Relaxed structures: InGaO3

A uniaxial stress strained InGaO3 along [0001]. Positive strain is tensile. The atoms and the rest of the lattice relaxed, so that the only stress is the imposed one.

InGaO3 (R3c), +1.5% uniaxial strain along [0001], relaxed in PBEsol:
{"group": "R3c", "cell": {"a": 5.245, "c": 14.007}, "sites": [["Ga", "6a", 0, 0, 0.354], ["In", "6a", 0, 0, 0.1377], ["O", "18b", 0.0548, 0.3512, 0.9194]]}

InGaO3 (R3c), +1.5% uniaxial strain along [0001], relaxed in r2SCAN:
{"group": "R3c", "cell": {"a": 5.237, "c": 14.007}, "sites": [["Ga", "6a", 0, 0, 0.1461], ["In", "6a", 0, 0, 0.362], ["O", "18b", 0.0169, 0.3879, 0.414]]}

InGaO3 (R3c), +3% uniaxial strain along [0001], relaxed in PBEsol:
{"group": "R3c", "cell": {"a": 5.229, "c": 14.214}, "sites": [["Ga", "6a", 0, 0, 0.3538], ["In", "6a", 0, 0, 0.139], ["O", "18b", 0.0542, 0.351, 0.9191]]}

InGaO3 (R3c), +3% uniaxial strain along [0001], relaxed in r2SCAN:
{"group": "R3c", "cell": {"a": 5.221, "c": 14.214}, "sites": [["Ga", "6a", 0, 0, 0.3538], ["In", "6a", 0, 0, 0.1393], ["O", "18b", 0.0538, 0.3501, 0.919]]}

InGaO3 (R3c), +4.5% uniaxial strain along [0001], relaxed in PBEsol:
{"group": "R3c", "cell": {"a": 5.213, "c": 14.421}, "sites": [["Ga", "6a", 0, 0, 0.3536], ["In", "6a", 0, 0, 0.1402], ["O", "18b", 0.0535, 0.3509, 0.9187]]}

InGaO3 (R3c), +4.5% uniaxial strain along [0001], relaxed in r2SCAN:
{"group": "R3c", "cell": {"a": 5.206, "c": 14.421}, "sites": [["Ga", "6a", 0, 0, 0.1463], ["In", "6a", 0, 0, 0.3595], ["O", "18b", 0.0165, 0.3863, 0.4147]]}

InGaO3 (R3c), +4.5% uniaxial strain along [0001], other dimensions held, relaxed in PBEsol:
{"group": "R3c", "cell": {"a": 5.261, "c": 14.421}, "sites": [["Ga", "6a", 0, 0, 0.1455], ["In", "6a", 0, 0, 0.3597], ["O", "18b", 0.0177, 0.386, 0.4149]]}

InGaO3 (R3c), +4.5% uniaxial strain along [0001], other dimensions held, relaxed in r2SCAN:
{"group": "R3c", "cell": {"a": 5.253, "c": 14.421}, "sites": [["Ga", "6a", 0, 0, 0.1453], ["In", "6a", 0, 0, 0.3594], ["O", "18b", 0.0167, 0.3854, 0.4151]]}
